Computed properties of Cd4La3LuPd8 (R-3m)

This crystal was modelled from MgLaPd2 (R-3m) by replacing Mg by Cd, then replacing 25% of the La by Gd in an ordered pattern, then replacing Gd by Lu.

Method
Structure relaxed by PBEsol in the program VASP. Relaxed separately: the machine-learned potential PET-OMat-S, r2SCAN (VASP) and MS-B86bl (VASP).

Computing times, on virtual CPUs of a shared AMD EPYC server
Method | k-points | One run
PBEsol (VASP) | 5×5×5 | 86 s on 16 CPUs
r2SCAN (VASP) | 5×5×5 | 3.5 min on 16 CPUs
MS-B86bl (VASP) | 5×5×5 | 3.1 min on 16 CPUs
PET-OMat-S | n/a | under 1 s on 1 CPU
One run is the wall time to compute the 16-atom cell from scratch, at fixed geometry with those k-points, plus any analysis of its bands, orbitals and charges, which differs between methods.

MS-B86bl is a meta-GGA “made simple”, meant for molecules on metals. The density of states is a broadened average over interpolated bands, and can be 20% or more from the value at the Fermi level itself.

Structure
The crystal is trigonal (R-3m). Its primitive cell in extended XYZ format, in Å:
16
Lattice="-4.6152 -2.6646 4.458 0 -5.3292 -4.458 4.6152 -2.6646 4.458" pbc="T T T"
Cd 0 -5.329 2.229
Cd -2.308 -1.332 2.229
Cd 0 -2.665 -2.229
Cd 2.308 -1.332 2.229
Pd 0 -5.329 -1.688
Pd 2.333 -3.982 2.982
Pd 0 -8.023 2.982
Pd -2.333 -3.982 2.982
Pd 0 -5.329 6.146
Pd -2.333 -6.676 1.476
Pd 0 -2.635 1.476
Pd 2.333 -6.676 1.476
Lu 0 0 0
La 2.308 -3.997 0
La 0 -2.665 4.458
La -2.308 -3.997 0

Stability
At 0 K, PET-OMat-S finds a vibration that is very soft or unstable.

Properties
Method | Formation energy (eV/atom) | Volume per atom (Å³) | Bulk modulus (GPa) | Density of states within 0.4 eV of E_F (states/eV per atom)
PBEsol | −0.631 | 20.56 | n/a | 0.49
PET-OMat-S | −0.683 | 21.60 | 70 | n/a
r2SCAN | −0.701 | 21.32 | n/a | 0.45
MS-B86bl | −0.653 | 21.28 | n/a | 0.47

It has no band gap in PBEsol. r2SCAN-L in the program VASP has no result, as it failed a test of convergence.